Monoclinic MgNa2SnSe4 from first principles

MgNa2SnSe4 was modelled from MgAg2SnSe4 (C2/m; itself made from AgAsSe2 by substitution) by replacing Ag by Na.

The geometry is from PBE (VASP, 500 eV cutoff) under symmetry constraints. Values from the machine-learned potential PET-OMAD-S follow a separate relaxation.

Computing times, on virtual CPUs of a shared server
Method | k-points | One run
PBE (VASP) | 10×10×6 | 3.6 min on 8 CPUs
PET-OMAD-S | n/a | under 1 s on 1 CPU
One run is the wall time to compute the 8-atom cell from scratch, at fixed geometry with those k-points, plus any analysis of its bands, orbitals and charges, which differs between methods.

In PBE, the valence edge lies off the points of symmetry and was only roughly located, which at times puts the hole mass 10% or more off.

The crystal is monoclinic (C2/m). Its primitive cell in fractional coordinates:
a, b, c = 7.409, 7.409, 6.867 Å; α, β, γ = 99.12°, 99.12°, 31.34°
Mg 0 0 0
Se 0.1105 0.1105 0.3683
Se 0.3932 0.3932 0.1368
Se 0.6068 0.6068 0.8632
Se 0.8895 0.8895 0.6317
Na 0.7572 0.7572 0.245
Na 0.2428 0.2428 0.755
Sn 0.5 0.5 0.5

Na has 6 Se at 2.97 to 3.11 Å; Mg has 6 Se at 2.75 to 2.77 Å; Sn has 6 Se at 2.70 to 2.79 Å.

Property | Method and value
Band gap (eV) | PBE gives 0.31
Formation energy (eV/atom) | PBE gives −0.897, PET-OMAD-S gives −0.906
Volume per atom (Å³) | PBE gives 24.17, PET-OMAD-S gives 23.16
Bulk modulus (GPa) | PET-OMAD-S gives 38
Harmonic-mean hole mass (m_e) | PBE gives 0.72

In PBE the gap is nearly direct; the valence edge is mainly Se p; the conduction edge is mainly Se p and Sn s.

At 0 K, PET-OMAD-S finds no imaginary vibration in a supercell of 64 atoms.